Relaxed structures: NaBiO2

Films of NaBiO2 with (001) faces were cut to different thicknesses. Each has the bulk's composition, and bare surfaces. The in-plane lattice was held at the bulk's, and all atoms relaxed.

The (001) surface of NaBiO2 (P21/m), 6.5 Å film, relaxed in PBE (doubtful: the cells may differ in a second way, such as a distortion that only some of them made, so their differences needn't come from the stated change):
8
Lattice="3.4525 0 0 0 6.8731 0 0 0 17.9077" pbc="T T F"
Bi 0.863 6.647 7.638
O 2.589 5.168 7.727
Na 0.863 3.307 7.825
O 2.589 1.578 8.147
O 0.863 6.669 9.76
Na 2.589 4.94 10.083
O 0.863 3.078 10.18
Bi 2.589 1.6 10.27

The (001) surface of NaBiO2 (P21/m), 12.9 Å film, relaxed in PBE (doubtful: the cells may differ in a second way, such as a distortion that only some of them made, so their differences needn't come from the stated change):
16
Lattice="3.4525 0 0 0 6.8731 0 0 0 24.3661" pbc="T T F"
Bi 0.863 5.211 8.176
O 2.589 3.75 8.307
Na 0.863 1.911 8.426
O 2.589 0.196 8.668
O 0.863 5.252 10.287
Bi 2.589 0.168 10.788
O 0.863 1.666 10.849
Na 2.589 3.547 10.796
O 2.589 3.832 13.517
Na 0.863 1.951 13.57
Bi 0.863 5.329 13.578
O 2.589 0.245 14.079
O 0.863 5.302 15.698
Na 2.589 3.586 15.94
O 0.863 1.747 16.059
Bi 2.589 0.286 16.191

The (001) surface of NaBiO2 (P21/m), 19.4 Å film, relaxed in PBE (doubtful: the cells may differ in a second way, such as a distortion that only some of them made, so their differences needn't come from the stated change):
24
Lattice="3.4525 0 0 0 6.8731 0 0 0 30.8246" pbc="T T F"
Bi 0.863 6.006 7.91
O 2.589 4.549 8.069
Na 0.863 2.688 8.267
O 2.589 0.958 8.477
O 0.863 6.048 10.017
Bi 2.589 0.842 10.591
Na 2.589 4.385 10.572
O 0.863 2.363 10.658
Na 0.863 2.972 12.921
O 2.589 4.704 12.899
Bi 0.863 5.659 14.105
O 0.863 3.739 15.084
O 2.589 5.882 15.741
Bi 2.589 3.962 16.72
O 0.863 4.916 17.926
Na 2.589 6.649 17.903
O 2.589 0.384 20.167
Bi 0.863 1.906 20.233
Na 0.863 5.236 20.253
O 2.589 3.572 20.807
O 0.863 1.789 22.348
Na 2.589 0.059 22.558
O 0.863 5.072 22.755
Bi 2.589 3.614 22.914
